Relaxed structures: Fe4Co5Ni7

One point defect at a time was put into Fe4Co5Ni7: Fe vacancy (site 3 of 4); Fe vacancy (site 4 of 4); Fe-on-Ni antisite (site 4 of 4). The perfect cell has 32 atoms. Its lattice was held, and the atoms relaxed.

A neutral Fe vacancy (site 3 of 4) in Fe4Co5Ni7 (P2/m), 32-atom cell, spin-polarized, relaxed in r2SCAN:
{"group": "C2/m", "cell": {"a": 10.071, "b": 9.973, "c": 8.546, "beta": 125.7}, "sites": [["Co", "4g", 0, 0.2422, 0], ["Co", "8j", 0.0008, 0.1217, 0.2454], ["Co", "8j", 0.0018, 0.3732, 0.7533], ["Fe", "2b", 0, 0.5, 0], ["Fe", "4e", 0.25, 0.25, 0], ["Fe", "4h", 0, 0.2514, 0.5], ["Fe", "4i", 0.2468, 0.5, 0.497], ["Ni", "2c", 0, 0, 0.5], ["Ni", "2d", 0, 0.5, 0.5], ["Ni", "4f", 0.25, 0.25, 0.5], ["Ni", "4i", 0.2471, 0, 0.9991], ["Ni", "8j", 0.2489, 0.1254, 0.7501], ["Ni", "8j", 0.2493, 0.1234, 0.2497]]}

A neutral Fe vacancy (site 3 of 4) in Fe4Co5Ni7 (P2/m), 32-atom cell, spin-polarized, relaxed in PBEsol:
{"group": "C2/m", "cell": {"a": 9.896, "b": 9.842, "c": 8.525, "beta": 125.29}, "sites": [["Co", "4g", 0, 0.2561, 0], ["Co", "8j", 0.0004, 0.3763, 0.2464], ["Co", "8j", 0.001, 0.1249, 0.7518], ["Fe", "2a", 0, 0, 0], ["Fe", "4e", 0.25, 0.25, 0], ["Fe", "4h", 0, 0.2492, 0.5], ["Fe", "4i", 0.2498, 0, 0.5004], ["Ni", "2c", 0, 0, 0.5], ["Ni", "2d", 0, 0.5, 0.5], ["Ni", "4f", 0.25, 0.25, 0.5], ["Ni", "4i", 0.2462, 0.5, 0.9991], ["Ni", "8j", 0.2488, 0.3761, 0.2487], ["Ni", "8j", 0.2496, 0.3748, 0.7503]]}

A neutral Fe vacancy (site 4 of 4) in Fe4Co5Ni7 (P2/m), 32-atom cell, spin-polarized, relaxed in r2SCAN:
{"group": "C2/m", "cell": {"a": 10.071, "b": 9.973, "c": 8.546, "beta": 125.7}, "sites": [["Co", "4e", 0.25, 0.25, 0], ["Co", "8j", 0.2416, 0.1223, 0.7436], ["Co", "8j", 0.2499, 0.126, 0.2499], ["Fe", "2d", 0, 0.5, 0.5], ["Fe", "4f", 0.25, 0.25, 0.5], ["Fe", "4g", 0, 0.2471, 0], ["Fe", "4i", 0.2498, 0, 0.0014], ["Ni", "2a", 0, 0, 0], ["Ni", "2b", 0, 0.5, 0], ["Ni", "4h", 0, 0.2485, 0.5], ["Ni", "4i", 0.2497, 0.5, 0.4984], ["Ni", "8j", 0.0023, 0.1223, 0.2563], ["Ni", "8j", 0.0025, 0.3744, 0.2516]]}

A neutral Fe vacancy (site 4 of 4) in Fe4Co5Ni7 (P2/m), 32-atom cell, spin-polarized, relaxed in PBEsol:
{"group": "C2/m", "cell": {"a": 9.896, "b": 9.842, "c": 8.525, "beta": 125.29}, "sites": [["Co", "4e", 0.25, 0.25, 0], ["Co", "8j", 0.2466, 0.1237, 0.7478], ["Co", "8j", 0.2499, 0.1247, 0.2502], ["Fe", "2d", 0, 0.5, 0.5], ["Fe", "4f", 0.25, 0.25, 0.5], ["Fe", "4g", 0, 0.2487, 0], ["Fe", "4i", 0.2492, 0, 0.9993], ["Ni", "2a", 0, 0, 0], ["Ni", "2b", 0, 0.5, 0], ["Ni", "4h", 0, 0.2471, 0.5], ["Ni", "4i", 0.2485, 0, 0.5015], ["Ni", "8j", 0.0007, 0.3746, 0.2509], ["Ni", "8j", 0.0009, 0.1234, 0.2539]]}

A neutral Fe-on-Ni antisite (site 4 of 4) in Fe4Co5Ni7 (P2/m), 32-atom cell, spin-polarized, relaxed in r2SCAN:
{"group": "C2/m", "cell": {"a": 10.071, "b": 9.973, "c": 8.546, "beta": 125.7}, "sites": [["Co", "4i", 0.2467, 0, 0.9884], ["Co", "8j", 0.2492, 0.1227, 0.2465], ["Co", "8j", 0.2493, 0.3718, 0.2511], ["Fe", "2a", 0, 0, 0], ["Fe", "2b", 0, 0.5, 0], ["Fe", "2c", 0, 0, 0.5], ["Fe", "4e", 0.25, 0.25, 0], ["Fe", "4h", 0, 0.2546, 0.5], ["Fe", "4i", 0.2447, 0.5, 0.4989], ["Ni", "2d", 0, 0.5, 0.5], ["Ni", "4f", 0.25, 0.25, 0.5], ["Ni", "4g", 0, 0.2516, 0], ["Ni", "8j", 0.0013, 0.3754, 0.7513], ["Ni", "8j", 0.0041, 0.127, 0.2518]]}

A neutral Fe-on-Ni antisite (site 4 of 4) in Fe4Co5Ni7 (P2/m), 32-atom cell, spin-polarized, relaxed in PBEsol:
{"group": "C2/m", "cell": {"a": 9.896, "b": 9.842, "c": 8.525, "beta": 125.29}, "sites": [["Co", "4i", 0.2485, 0, 0.9969], ["Co", "8j", 0.2496, 0.3738, 0.2504], ["Co", "8j", 0.2498, 0.1249, 0.2492], ["Fe", "2a", 0, 0, 0], ["Fe", "2b", 0, 0.5, 0], ["Fe", "2c", 0, 0, 0.5], ["Fe", "4e", 0.25, 0.25, 0], ["Fe", "4h", 0, 0.2511, 0.5], ["Fe", "4i", 0.2485, 0.5, 0.499], ["Ni", "2d", 0, 0.5, 0.5], ["Ni", "4f", 0.25, 0.25, 0.5], ["Ni", "4g", 0, 0.2506, 0], ["Ni", "8j", 0.0001, 0.3752, 0.2499], ["Ni", "8j", 0.0014, 0.1255, 0.2501]]}
